Relaxed structures: ZrSi2

Biaxial strain was applied to ZrSi2 in the (001) plane. Positive strain is tensile. The atoms and the rest of the lattice relaxed, so that the only stress is the imposed one.

ZrSi2 (Cmcm), relaxed in WC (GPAW):
{"group": "Cmcm", "cell": {"a": 3.679, "b": 14.618, "c": 3.659}, "sites": [["Si", "4c", 0, 0.2502, 0.75], ["Si", "4c", 0, 0.4462, 0.25], ["Zr", "4c", 0, 0.1049, 0.25]]}

ZrSi2 (Cmcm), relaxed in HISS (our DFT code):
{"group": "Cmcm", "cell": {"a": 3.664, "b": 14.763, "c": 3.647}, "sites": [["Si", "4c", 0, 0.2502, 0.75], ["Si", "4c", 0, 0.4479, 0.25], ["Zr", "4c", 0, 0.1059, 0.25]]}

ZrSi2 (Cmcm), -1% biaxial strain in the (001) plane, relaxed in r2SCAN (our DFT code):
{"group": "Cmcm", "cell": {"a": 3.651, "b": 14.715, "c": 3.686}, "sites": [["Si", "4c", 0, 0.2499, 0.75], ["Si", "4c", 0, 0.4481, 0.25], ["Zr", "4c", 0, 0.1055, 0.25]]}

ZrSi2 (Cmcm), -1% biaxial strain in the (001) plane, relaxed in r2SCAN+rVV10 (our DFT code):
{"group": "Cmcm", "cell": {"a": 3.646, "b": 14.657, "c": 3.682}, "sites": [["Si", "4c", 0, 0.2499, 0.25], ["Si", "4c", 0, 0.4478, 0.75], ["Zr", "4c", 0, 0.1053, 0.75]]}

ZrSi2 (Cmcm), -1% biaxial strain in the (001) plane, relaxed in OFR2 (VASP):
{"group": "Cmcm", "cell": {"a": 3.641, "b": 14.619, "c": 3.68}, "sites": [["Si", "4c", 0, 0.2499, 0.25], ["Si", "4c", 0, 0.4475, 0.75], ["Zr", "4c", 0, 0.1053, 0.75]]}

ZrSi2 (Cmcm), -1% biaxial strain in the (001) plane, relaxed in HSE06 (our DFT code):
{"group": "Cmcm", "cell": {"a": 3.637, "b": 14.619, "c": 3.68}, "sites": [["Si", "4c", 0, 0.2497, 0.75], ["Si", "4c", 0, 0.447, 0.25], ["Zr", "4c", 0, 0.1053, 0.25]]}

ZrSi2 (Cmcm), -2% biaxial strain in the (001) plane, relaxed in r2SCAN (our DFT code):
{"group": "Cmcm", "cell": {"a": 3.615, "b": 14.566, "c": 3.706}, "sites": [["Si", "4c", 0, 0.2495, 0.75], ["Si", "4c", 0, 0.4479, 0.25], ["Zr", "4c", 0, 0.1051, 0.25]]}

ZrSi2 (Cmcm), -2% biaxial strain in the (001) plane, relaxed in PBEsol (our DFT code):
{"group": "Cmcm", "cell": {"a": 3.601, "b": 14.274, "c": 3.702}, "sites": [["Si", "4c", 0, 0.2493, 0.75], ["Si", "4c", 0, 0.4453, 0.25], ["Zr", "4c", 0, 0.104, 0.25]]}

ZrSi2 (Cmcm), -2% biaxial strain in the (001) plane, relaxed in r2SCAN+rVV10 (our DFT code):
{"group": "Cmcm", "cell": {"a": 3.609, "b": 14.509, "c": 3.702}, "sites": [["Si", "4c", 0, 0.2495, 0.75], ["Si", "4c", 0, 0.4475, 0.25], ["Zr", "4c", 0, 0.1049, 0.25]]}

ZrSi2 (Cmcm), -2% biaxial strain in the (001) plane, relaxed in OFR2 (VASP):
{"group": "Cmcm", "cell": {"a": 3.605, "b": 14.471, "c": 3.7}, "sites": [["Si", "4c", 0, 0.2494, 0.25], ["Si", "4c", 0, 0.4472, 0.75], ["Zr", "4c", 0, 0.105, 0.75]]}

ZrSi2 (Cmcm), -2% biaxial strain in the (001) plane, relaxed in HSE06 (our DFT code):
{"group": "Cmcm", "cell": {"a": 3.601, "b": 14.471, "c": 3.7}, "sites": [["Si", "4c", 0, 0.2492, 0.25], ["Si", "4c", 0, 0.4467, 0.75], ["Zr", "4c", 0, 0.1049, 0.75]]}

ZrSi2 (Cmcm), -3% biaxial strain in the (001) plane, relaxed in r2SCAN (our DFT code):
{"group": "Cmcm", "cell": {"a": 3.578, "b": 14.418, "c": 3.727}, "sites": [["Si", "4c", 0, 0.249, 0.25], ["Si", "4c", 0, 0.4475, 0.75], ["Zr", "4c", 0, 0.1048, 0.75]]}

ZrSi2 (Cmcm), -3% biaxial strain in the (001) plane, relaxed in PBEsol (our DFT code):
{"group": "Cmcm", "cell": {"a": 3.564, "b": 14.129, "c": 3.725}, "sites": [["Si", "4c", 0, 0.2487, 0.25], ["Si", "4c", 0, 0.4449, 0.75], ["Zr", "4c", 0, 0.1037, 0.75]]}

ZrSi2 (Cmcm), -3% biaxial strain in the (001) plane, relaxed in WC (GPAW):
{"group": "Cmcm", "cell": {"a": 3.569, "b": 14.179, "c": 3.729}, "sites": [["Si", "4c", 0, 0.2487, 0.25], ["Si", "4c", 0, 0.4452, 0.75], ["Zr", "4c", 0, 0.1039, 0.75]]}

ZrSi2 (Cmcm), -3% biaxial strain in the (001) plane, relaxed in r2SCAN+rVV10 (our DFT code):
{"group": "Cmcm", "cell": {"a": 3.572, "b": 14.361, "c": 3.723}, "sites": [["Si", "4c", 0, 0.249, 0.25], ["Si", "4c", 0, 0.4472, 0.75], ["Zr", "4c", 0, 0.1046, 0.75]]}

ZrSi2 (Cmcm), -3% biaxial strain in the (001) plane, relaxed in OFR2 (VASP):
{"group": "Cmcm", "cell": {"a": 3.568, "b": 14.324, "c": 3.723}, "sites": [["Si", "4c", 0, 0.2489, 0.75], ["Si", "4c", 0, 0.4468, 0.25], ["Zr", "4c", 0, 0.1046, 0.25]]}

ZrSi2 (Cmcm), -3% biaxial strain in the (001) plane, relaxed in HSE06 (our DFT code):
{"group": "Cmcm", "cell": {"a": 3.564, "b": 14.324, "c": 3.72}, "sites": [["Si", "4c", 0, 0.2487, 0.75], ["Si", "4c", 0, 0.4464, 0.25], ["Zr", "4c", 0, 0.1046, 0.25]]}

ZrSi2 (Cmcm), -3% biaxial strain in the (001) plane, relaxed in HISS (our DFT code):
{"group": "Cmcm", "cell": {"a": 3.554, "b": 14.319, "c": 3.705}, "sites": [["Si", "4c", 0, 0.2488, 0.25], ["Si", "4c", 0, 0.447, 0.75], ["Zr", "4c", 0, 0.1047, 0.75]]}

ZrSi2 (Cmcm), -3% biaxial strain in the (001) plane, relaxed in LDA (CP2K):
{"group": "Cmcm", "cell": {"a": 3.538, "b": 14.083, "c": 3.695}, "sites": [["Si", "4c", 0, 0.2488, 0.75], ["Si", "4c", 0, 0.4454, 0.25], ["Zr", "4c", 0, 0.1039, 0.25]]}

ZrSi2 (Cmcm), -3% biaxial strain in the (001) plane, other dimensions held, relaxed in r2SCAN (our DFT code):
{"group": "Cmcm", "cell": {"a": 3.578, "b": 14.418, "c": 3.666}, "sites": [["Si", "4c", 0, 0.2494, 0.25], ["Si", "4c", 0, 0.4473, 0.75], ["Zr", "4c", 0, 0.1048, 0.75]]}

ZrSi2 (Cmcm), -3% biaxial strain in the (001) plane, other dimensions held, relaxed in PBEsol (our DFT code):
{"group": "Cmcm", "cell": {"a": 3.564, "b": 14.129, "c": 3.657}, "sites": [["Si", "4c", 0, 0.2492, 0.25], ["Si", "4c", 0, 0.4448, 0.75], ["Zr", "4c", 0, 0.1038, 0.75]]}

ZrSi2 (Cmcm), -3% biaxial strain in the (001) plane, other dimensions held, relaxed in r2SCAN+rVV10 (our DFT code):
{"group": "Cmcm", "cell": {"a": 3.572, "b": 14.361, "c": 3.662}, "sites": [["Si", "4c", 0, 0.2494, 0.25], ["Si", "4c", 0, 0.447, 0.75], ["Zr", "4c", 0, 0.1046, 0.75]]}

ZrSi2 (Cmcm), -3% biaxial strain in the (001) plane, other dimensions held, relaxed in OFR2 (VASP):
{"group": "Cmcm", "cell": {"a": 3.568, "b": 14.324, "c": 3.659}, "sites": [["Si", "4c", 0, 0.2494, 0.75], ["Si", "4c", 0, 0.4466, 0.25], ["Zr", "4c", 0, 0.1047, 0.25]]}

ZrSi2 (Cmcm), -3% biaxial strain in the (001) plane, other dimensions held, relaxed in HSE06 (our DFT code):
{"group": "Cmcm", "cell": {"a": 3.564, "b": 14.324, "c": 3.659}, "sites": [["Si", "4c", 0, 0.2491, 0.75], ["Si", "4c", 0, 0.4462, 0.25], ["Zr", "4c", 0, 0.1047, 0.25]]}
